Computed properties of Na2TiMoO6 (R3)

Na2TiMoO6 was built from Li2TiMoO6 (R3; itself made from LiNbO3 by substitution) by replacing Li by Na.

How was it computed?
VASP relaxed the cell in PBEsol, with PBE PAW potentials (O, Na_pv, Ti_sv, Mo_sv), a 520 eV cutoff, Gaussian smearing of 0.02 eV. That geometry also served for G0W0@PBEsol (VASP). A copy was also relaxed with the machine-learned potential PET-MAD-S 1.6+D3(BJ).

Computing times, on virtual CPUs of a shared server
Method | k-points | One run
PBEsol (VASP) | 7×7×7 | not given
rSCAN (Quantum ESPRESSO) | 7×7×7 | 11 min on 6 CPUs
G0W0@PBEsol (VASP) | 3×3×3 | not given
PET-MAD-S 1.6+D3(BJ) | n/a | under 1 s on 1 CPU
One run is the wall time to compute the 10-atom cell from scratch, at fixed geometry with those k-points, plus any analysis of its bands, orbitals and charges, which differs between methods.

The G0W0@PBEsol gap is rough, as its k-mesh is coarse.

What does the calculation predict?
Property | Method and value
Band gap (eV) | PBEsol gives 1.96, G0W0@PBEsol gives 3.31
Formation energy (eV/atom) | PBEsol gives −2.399
Volume per atom (Å³) | PBEsol gives 11.24, PET-MAD-S 1.6+D3(BJ) gives 11.11
Bulk modulus (GPa) | PET-MAD-S 1.6+D3(BJ) gives 114

In PBEsol the gap is nearly direct; the valence edge is mainly O p; the conduction edge is mainly Mo d and Ti d.

What is known of its stability?
At 0 K, PBEsol finds no imaginary vibration at the zone centre.

Where are the atoms?
data_Na2TiMoO6
_symmetry_space_group_name_H-M 'R3'
_symmetry_Int_Tables_number 146
_cell_length_a 5.394
_cell_length_b 5.394
_cell_length_c 13.389
_cell_angle_alpha 90
_cell_angle_beta 90
_cell_angle_gamma 120
loop_
_atom_site_label
_atom_site_fract_x
_atom_site_fract_y
_atom_site_fract_z
Na1 0 0 0.255
Na2 0 0 0.7579
O1 0.1087 0.3302 0.0697
O2 0.5592 0.0052 0.2383
Ti1 0 0 0.5056
Mo1 0 0 0.0011

Na has 6 O at 2.40 to 2.55 Å; Ti has 6 O at 1.84 to 2.11 Å; Mo has 6 O at 1.82 to 2.02 Å.